Relaxed structures: NiCo2SiGe

Hydrostatic pressure was applied to NiCo2SiGe. The atoms and the lattice relaxed at each pressure.

NiCo2SiGe (P-6m2), relaxed in r2SCAN (our DFT code):
{"group": "P-6m2", "cell": {"a": 3.753, "c": 4.92}, "sites": [["Co", "2h", "1/3", "2/3", 0.2474], ["Ge", "1e", "2/3", "1/3", 0], ["Ni", "1f", "2/3", "1/3", 0.5], ["Si", "1b", 0, 0, 0.5]]}

NiCo2SiGe (P-6m2), relaxed in PBEsol (our DFT code):
{"group": "P-6m2", "cell": {"a": 3.748, "c": 4.903}, "sites": [["Co", "2h", "1/3", "2/3", 0.2471], ["Ge", "1e", "2/3", "1/3", 0], ["Ni", "1f", "2/3", "1/3", 0.5], ["Si", "1b", 0, 0, 0.5]]}

NiCo2SiGe (P-6m2), relaxed in LDA (VASP):
{"group": "P-6m2", "cell": {"a": 3.72, "c": 4.862}, "sites": [["Co", "2h", "1/3", "2/3", 0.2467], ["Ge", "1e", "2/3", "1/3", 0], ["Ni", "1f", "2/3", "1/3", 0.5], ["Si", "1b", 0, 0, 0.5]]}

NiCo2SiGe (P-6m2), relaxed in MS-B86bl (VASP):
{"group": "P-6m2", "cell": {"a": 3.757, "c": 4.902}, "sites": [["Co", "2h", "1/3", "2/3", 0.2478], ["Ge", "1e", "2/3", "1/3", 0], ["Ni", "1f", "2/3", "1/3", 0.5], ["Si", "1b", 0, 0, 0.5]]}

NiCo2SiGe (P-6m2), relaxed in revTPSS (VASP):
{"group": "P-6m2", "cell": {"a": 3.747, "c": 4.898}, "sites": [["Co", "2h", "1/3", "2/3", 0.248], ["Ge", "1e", "2/3", "1/3", 0], ["Ni", "1f", "2/3", "1/3", 0.5], ["Si", "1b", 0, 0, 0.5]]}

NiCo2SiGe (P-6m2), relaxed in HSE06 (our DFT code):
{"group": "P-6m2", "cell": {"a": 3.719, "c": 4.949}, "sites": [["Co", "2h", "1/3", "2/3", 0.2517], ["Ge", "1e", "2/3", "1/3", 0], ["Ni", "1f", "2/3", "1/3", 0.5], ["Si", "1b", 0, 0, 0.5]]}

NiCo2SiGe (P-6m2), at 3 GPa, relaxed in r2SCAN (our DFT code):
{"group": "P-6m2", "cell": {"a": 3.737, "c": 4.894}, "sites": [["Co", "2h", "1/3", "2/3", 0.2472], ["Ge", "1e", "2/3", "1/3", 0], ["Ni", "1f", "2/3", "1/3", 0.5], ["Si", "1b", 0, 0, 0.5]]}

NiCo2SiGe (P-6m2), at 3 GPa, relaxed in PBEsol (our DFT code):
{"group": "P-6m2", "cell": {"a": 3.732, "c": 4.877}, "sites": [["Co", "2h", "1/3", "2/3", 0.2468], ["Ge", "1e", "2/3", "1/3", 0], ["Ni", "1f", "2/3", "1/3", 0.5], ["Si", "1b", 0, 0, 0.5]]}

NiCo2SiGe (P-6m2), at 3 GPa, relaxed in LDA (VASP):
{"group": "P-6m2", "cell": {"a": 3.705, "c": 4.839}, "sites": [["Co", "2h", "1/3", "2/3", 0.2464], ["Ge", "1e", "2/3", "1/3", 0], ["Ni", "1f", "2/3", "1/3", 0.5], ["Si", "1b", 0, 0, 0.5]]}

NiCo2SiGe (P-6m2), at 3 GPa, relaxed in revTPSS (VASP):
{"group": "P-6m2", "cell": {"a": 3.731, "c": 4.873}, "sites": [["Co", "2h", "1/3", "2/3", 0.2477], ["Ge", "1e", "2/3", "1/3", 0], ["Ni", "1f", "2/3", "1/3", 0.5], ["Si", "1b", 0, 0, 0.5]]}

NiCo2SiGe (P-6m2), at 3 GPa, relaxed in HSE06 (our DFT code):
{"group": "P-6m2", "cell": {"a": 3.702, "c": 4.923}, "sites": [["Co", "2h", "1/3", "2/3", 0.2513], ["Ge", "1e", "2/3", "1/3", 0], ["Ni", "1f", "2/3", "1/3", 0.5], ["Si", "1b", 0, 0, 0.5]]}

NiCo2SiGe (P-6m2), at 6 GPa, relaxed in r2SCAN (our DFT code):
{"group": "P-6m2", "cell": {"a": 3.721, "c": 4.869}, "sites": [["Co", "2h", "1/3", "2/3", 0.247], ["Ge", "1e", "2/3", "1/3", 0], ["Ni", "1f", "2/3", "1/3", 0.5], ["Si", "1b", 0, 0, 0.5]]}

NiCo2SiGe (P-6m2), at 6 GPa, relaxed in PBEsol (our DFT code):
{"group": "P-6m2", "cell": {"a": 3.716, "c": 4.854}, "sites": [["Co", "2h", "1/3", "2/3", 0.2466], ["Ge", "1e", "2/3", "1/3", 0], ["Ni", "1f", "2/3", "1/3", 0.5], ["Si", "1b", 0, 0, 0.5]]}

NiCo2SiGe (P-6m2), at 6 GPa, relaxed in LDA (VASP):
{"group": "P-6m2", "cell": {"a": 3.69, "c": 4.817}, "sites": [["Co", "2h", "1/3", "2/3", 0.2463], ["Ge", "1e", "2/3", "1/3", 0], ["Ni", "1f", "2/3", "1/3", 0.5], ["Si", "1b", 0, 0, 0.5]]}

NiCo2SiGe (P-6m2), at 6 GPa, relaxed in revTPSS (VASP):
{"group": "P-6m2", "cell": {"a": 3.715, "c": 4.851}, "sites": [["Co", "2h", "1/3", "2/3", 0.2474], ["Ge", "1e", "2/3", "1/3", 0], ["Ni", "1f", "2/3", "1/3", 0.5], ["Si", "1b", 0, 0, 0.5]]}

NiCo2SiGe (P-6m2), at 6 GPa, relaxed in HSE06 (our DFT code):
{"group": "P-6m2", "cell": {"a": 3.687, "c": 4.898}, "sites": [["Co", "2h", "1/3", "2/3", 0.2509], ["Ge", "1e", "2/3", "1/3", 0], ["Ni", "1f", "2/3", "1/3", 0.5], ["Si", "1b", 0, 0, 0.5]]}

NiCo2SiGe (P-6m2), at 12 GPa, relaxed in r2SCAN (our DFT code):
{"group": "P-6m2", "cell": {"a": 3.692, "c": 4.825}, "sites": [["Co", "2h", "1/3", "2/3", 0.2466], ["Ge", "1e", "2/3", "1/3", 0], ["Ni", "1f", "2/3", "1/3", 0.5], ["Si", "1b", 0, 0, 0.5]]}

NiCo2SiGe (P-6m2), at 12 GPa, relaxed in PBEsol (our DFT code):
{"group": "P-6m2", "cell": {"a": 3.687, "c": 4.811}, "sites": [["Co", "2h", "1/3", "2/3", 0.2463], ["Ge", "1e", "2/3", "1/3", 0], ["Ni", "1f", "2/3", "1/3", 0.5], ["Si", "1b", 0, 0, 0.5]]}

NiCo2SiGe (P-6m2), at 12 GPa, relaxed in LDA (VASP):
{"group": "P-6m2", "cell": {"a": 3.662, "c": 4.777}, "sites": [["Co", "2h", "1/3", "2/3", 0.246], ["Ge", "1e", "2/3", "1/3", 0], ["Ni", "1f", "2/3", "1/3", 0.5], ["Si", "1b", 0, 0, 0.5]]}

NiCo2SiGe (P-6m2), at 12 GPa, relaxed in MS-B86bl (VASP):
{"group": "P-6m2", "cell": {"a": 3.694, "c": 4.81}, "sites": [["Co", "2h", "1/3", "2/3", 0.2467], ["Ge", "1e", "2/3", "1/3", 0], ["Ni", "1f", "2/3", "1/3", 0.5], ["Si", "1b", 0, 0, 0.5]]}

NiCo2SiGe (P-6m2), at 12 GPa, relaxed in revTPSS (VASP):
{"group": "P-6m2", "cell": {"a": 3.687, "c": 4.809}, "sites": [["Co", "2h", "1/3", "2/3", 0.2471], ["Ge", "1e", "2/3", "1/3", 0], ["Ni", "1f", "2/3", "1/3", 0.5], ["Si", "1b", 0, 0, 0.5]]}

NiCo2SiGe (P-6m2), at 12 GPa, relaxed in HSE06 (our DFT code):
{"group": "P-6m2", "cell": {"a": 3.659, "c": 4.854}, "sites": [["Co", "2h", "1/3", "2/3", 0.2502], ["Ge", "1e", "2/3", "1/3", 0], ["Ni", "1f", "2/3", "1/3", 0.5], ["Si", "1b", 0, 0, 0.5]]}
